Relaxed structures: CuAsSe

In CuAsSe, every Se atom was replaced by S or Te. Each began in the structure of CuAsSe, and the atoms and the lattice relaxed within its symmetry.

CuAsSe (P-3m1), relaxed in optB86b-vdW (VASP):
{"group": "P-3m1", "cell": {"a": 3.944, "c": 9.729}, "sites": [["As", "2d", "1/3", "2/3", 0.4374], ["Cu", "2d", "1/3", "2/3", 0.1935], ["Se", "2c", 0, 0, 0.1293]]}

CuAsSe (P-3m1), relaxed in optPBE-vdW (VASP):
{"group": "P-3m1", "cell": {"a": 3.999, "c": 9.855}, "sites": [["As", "2d", "1/3", "2/3", 0.4382], ["Cu", "2d", "1/3", "2/3", 0.1937], ["Se", "2c", 0, 0, 0.1286]]}

CuAsSe (P-3m1), relaxed in r2SCAN+SOC (our DFT code):
{"group": "P-3m1", "cell": {"a": 3.919, "c": 9.693}, "sites": [["As", "2d", "1/3", "2/3", 0.4382], ["Cu", "2d", "1/3", "2/3", 0.1959], ["Se", "2c", 0, 0, 0.1278]]}

CuAsSe (P-3m1), relaxed in HISS+SOC (our DFT code):
{"group": "P-3m1", "cell": {"a": 3.918, "c": 9.671}, "sites": [["As", "2d", "1/3", "2/3", 0.439], ["Cu", "2d", "1/3", "2/3", 0.193], ["Se", "2c", 0, 0, 0.1223]]}

CuAsSe (P-3m1), relaxed in LDA (CP2K):
{"group": "P-3m1", "cell": {"a": 3.878, "c": 9.588}, "sites": [["As", "2d", "1/3", "2/3", 0.4373], ["Cu", "2d", "1/3", "2/3", 0.1939], ["Se", "2c", 0, 0, 0.1295]]}

CuAsS (P-3m1), relaxed in PBEsol (our DFT code):
{"group": "P-3m1", "cell": {"a": 3.726, "c": 9.381}, "sites": [["As", "2d", "1/3", "2/3", 0.4315], ["Cu", "2d", "1/3", "2/3", 0.1806], ["S", "2c", 0, 0, 0.116]]}

CuAsS (P-3m1), relaxed in optB86b-vdW (VASP):
{"group": "P-3m1", "cell": {"a": 3.775, "c": 9.479}, "sites": [["As", "2d", "1/3", "2/3", 0.4314], ["Cu", "2d", "1/3", "2/3", 0.1795], ["S", "2c", 0, 0, 0.1155]]}

CuAsS (P-3m1), relaxed in optPBE-vdW (VASP):
{"group": "P-3m1", "cell": {"a": 3.832, "c": 9.587}, "sites": [["As", "2d", "1/3", "2/3", 0.4323], ["Cu", "2d", "1/3", "2/3", 0.1791], ["S", "2c", 0, 0, 0.115]]}

CuAsS (P-3m1), relaxed in r2SCAN+SOC (our DFT code):
{"group": "P-3m1", "cell": {"a": 3.758, "c": 9.428}, "sites": [["As", "2d", "1/3", "2/3", 0.4325], ["Cu", "2d", "1/3", "2/3", 0.1819], ["S", "2c", 0, 0, 0.1148]]}

CuAsS (P-3m1), relaxed in HSE06 (our DFT code):
{"group": "P-3m1", "cell": {"a": 3.783, "c": 9.457}, "sites": [["As", "2d", "1/3", "2/3", 0.4332], ["Cu", "2d", "1/3", "2/3", 0.1797], ["S", "2c", 0, 0, 0.1117]]}

CuAsS (P-3m1), relaxed in HISS+SOC (our DFT code):
{"group": "P-3m1", "cell": {"a": 3.767, "c": 9.424}, "sites": [["As", "2d", "1/3", "2/3", 0.4338], ["Cu", "2d", "1/3", "2/3", 0.1799], ["S", "2c", 0, 0, 0.1106]]}

CuAsS (P-3m1), relaxed in LDA (CP2K):
{"group": "P-3m1", "cell": {"a": 3.701, "c": 9.347}, "sites": [["As", "2d", "1/3", "2/3", 0.4312], ["Cu", "2d", "1/3", "2/3", 0.1802], ["S", "2c", 0, 0, 0.1156]]}

CuAsTe (P-3m1), relaxed in PBEsol (our DFT code):
{"group": "P-3m1", "cell": {"a": 4.129, "c": 9.936}, "sites": [["As", "2d", "1/3", "2/3", 0.4469], ["Cu", "2d", "1/3", "2/3", 0.2127], ["Te", "2c", 0, 0, 0.1435]]}

CuAsTe (P-3m1), relaxed in optB86b-vdW (VASP):
{"group": "P-3m1", "cell": {"a": 4.175, "c": 10.047}, "sites": [["As", "2d", "1/3", "2/3", 0.4469], ["Cu", "2d", "1/3", "2/3", 0.2121], ["Te", "2c", 0, 0, 0.143]]}

CuAsTe (P-3m1), relaxed in optPBE-vdW (VASP):
{"group": "P-3m1", "cell": {"a": 4.228, "c": 10.194}, "sites": [["As", "2d", "1/3", "2/3", 0.4473], ["Cu", "2d", "1/3", "2/3", 0.2126], ["Te", "2c", 0, 0, 0.142]]}

CuAsTe (P-3m1), relaxed in r2SCAN+SOC (our DFT code):
{"group": "P-3m1", "cell": {"a": 4.152, "c": 10.05}, "sites": [["As", "2d", "1/3", "2/3", 0.4473], ["Cu", "2d", "1/3", "2/3", 0.2147], ["Te", "2c", 0, 0, 0.1421]]}

CuAsTe (P-3m1), relaxed in HSE06 (our DFT code):
{"group": "P-3m1", "cell": {"a": 4.154, "c": 10.1}, "sites": [["As", "2d", "1/3", "2/3", 0.4473], ["Cu", "2d", "1/3", "2/3", 0.2125], ["Te", "2c", 0, 0, 0.1368]]}

CuAsTe (P-3m1), relaxed in HISS+SOC (our DFT code):
{"group": "P-3m1", "cell": {"a": 4.134, "c": 10.083}, "sites": [["As", "2d", "1/3", "2/3", 0.4479], ["Cu", "2d", "1/3", "2/3", 0.2132], ["Te", "2c", 0, 0, 0.1358]]}

CuAsTe (P-3m1), relaxed in LDA (CP2K):
{"group": "P-3m1", "cell": {"a": 4.121, "c": 9.93}, "sites": [["As", "2d", "1/3", "2/3", 0.4471], ["Cu", "2d", "1/3", "2/3", 0.2134], ["Te", "2c", 0, 0, 0.1444]]}

CuAsS (P-3m1), held on the lattice of CuAsSe, relaxed in r2SCAN (our DFT code):
{"group": "P-3m1", "cell": {"a": 3.918, "c": 9.693}, "sites": [["As", "2d", "1/3", "2/3", 0.4348], ["Cu", "2d", "1/3", "2/3", 0.1796], ["S", "2c", 0, 0, 0.1134]]}

CuAsS (P-3m1), held on the lattice of CuAsSe, relaxed in PBEsol (our DFT code):
{"group": "P-3m1", "cell": {"a": 3.894, "c": 9.618}, "sites": [["As", "2d", "1/3", "2/3", 0.4338], ["Cu", "2d", "1/3", "2/3", 0.1787], ["S", "2c", 0, 0, 0.1152]]}

CuAsS (P-3m1), held on the lattice of CuAsSe, relaxed in optB86b-vdW (VASP):
{"group": "P-3m1", "cell": {"a": 3.944, "c": 9.729}, "sites": [["As", "2d", "1/3", "2/3", 0.4339], ["Cu", "2d", "1/3", "2/3", 0.1772], ["S", "2c", 0, 0, 0.1143]]}

CuAsS (P-3m1), held on the lattice of CuAsSe, relaxed in optPBE-vdW (VASP):
{"group": "P-3m1", "cell": {"a": 3.999, "c": 9.855}, "sites": [["As", "2d", "1/3", "2/3", 0.435], ["Cu", "2d", "1/3", "2/3", 0.1765], ["S", "2c", 0, 0, 0.1132]]}

CuAsS (P-3m1), held on the lattice of CuAsSe, relaxed in r2SCAN+SOC (our DFT code):
{"group": "P-3m1", "cell": {"a": 3.919, "c": 9.692}, "sites": [["As", "2d", "1/3", "2/3", 0.4348], ["Cu", "2d", "1/3", "2/3", 0.1796], ["S", "2c", 0, 0, 0.1134]]}

CuAsS (P-3m1), held on the lattice of CuAsSe, relaxed in HSE06 (our DFT code):
{"group": "P-3m1", "cell": {"a": 3.939, "c": 9.7}, "sites": [["As", "2d", "1/3", "2/3", 0.4356], ["Cu", "2d", "1/3", "2/3", 0.1748], ["S", "2c", 0, 0, 0.11]]}

CuAsS (P-3m1), held on the lattice of CuAsSe, relaxed in HISS+SOC (our DFT code):
{"group": "P-3m1", "cell": {"a": 3.918, "c": 9.67}, "sites": [["As", "2d", "1/3", "2/3", 0.4359], ["Cu", "2d", "1/3", "2/3", 0.1733], ["S", "2c", 0, 0, 0.1089]]}

CuAsS (P-3m1), held on the lattice of CuAsSe, relaxed in LDA (CP2K):
{"group": "P-3m1", "cell": {"a": 3.879, "c": 9.586}, "sites": [["As", "2d", "1/3", "2/3", 0.4335], ["Cu", "2d", "1/3", "2/3", 0.178], ["S", "2c", 0, 0, 0.1153]]}
